Crystal record: Na2AgP (Cmcm)

This crystal was built from Na2AgSb (Cmcm) by replacing Sb by P.

r2SCAN: meta-GGA DFT (our DFT code), gave the structure
G0W0@r2SCAN: many-body GW (VASP), at the r2SCAN geometry

Computing times, on virtual CPUs of a shared AMD EPYC server
Method | k-points | One run
r2SCAN (our DFT code) | 4×4×4 | 22 s on 1 CPU
mBJ (VASP) | 4×4×4 | not given
TASK (VASP) | 4×4×4 | not given
HSE06 (our DFT code) | 2×2×2 | 22 s on 1 CPU
DSH (VASP) | 2×2×2 | not given
G0W0@r2SCAN (VASP) | 2×2×2 | not given
evGW0@r2SCAN (VASP) | 2×2×2 | not given
One run is the wall time to compute the 8-atom cell from scratch, at fixed geometry with those k-points, plus any analysis of its bands, orbitals and charges, which differs between methods. One run of DSH (VASP) leaves out the run for its permittivity.

The G0W0@r2SCAN gap is rough, as its basis and k-mesh aren't fully converged. The formation energy's elemental references include orthorhombic P. For the thermal conductivity, force constants were fitted to randomly displaced supercells, with k-meshes of their own, for the phonons' Boltzmann equation with three-phonon, four-phonon and isotope scattering. The crystal is perfect, ordered and at its 0 K volume, and conduction and scattering by electrons are left out. With r2SCAN or PBEsol, half of about 90 measured crystals came within a fifth and nine in ten within a factor of 2, not counting the softest and most anharmonic, for which no value is given. Heat that tunnels between modes is added, by Wigner's formula. Where vibrations are sensitive to thermal motion, as here, PBEsol has typically come out a sixth too low. A learned potential lacks long-range dipole forces, and is typically 10 to 25% from DFT.

data_Na2AgP
_symmetry_space_group_name_H-M 'Cmcm'
_symmetry_Int_Tables_number 63
_cell_length_a 8.618
_cell_length_b 7.149
_cell_length_c 5.577
_cell_angle_alpha 90
_cell_angle_beta 90
_cell_angle_gamma 90
loop_
_atom_site_label
_atom_site_fract_x
_atom_site_fract_y
_atom_site_fract_z
Na1 0.1755 0.359 0.25
Ag1 0 0 0
P1 0 0.7202 0.25

At 0 K, r2SCAN finds no imaginary vibration at the zone centre.

Band gap (eV): r2SCAN gives 0.98, G0W0@r2SCAN gives 1.15
Formation energy (eV/atom): r2SCAN gives −0.430
Volume per atom (Å³): r2SCAN gives 21.47
Mean lattice thermal conductivity at 300 K (W/(m K)): r2SCAN gives 1.72

In r2SCAN the valence edge is mainly P p. The self-consistent evGW0@r2SCAN in the program VASP gives a band gap of 1.15 eV. mBJ in the program VASP disagrees on the band gap, giving 1.58 eV. TASK in the program VASP disagrees on the band gap, giving 1.55 eV.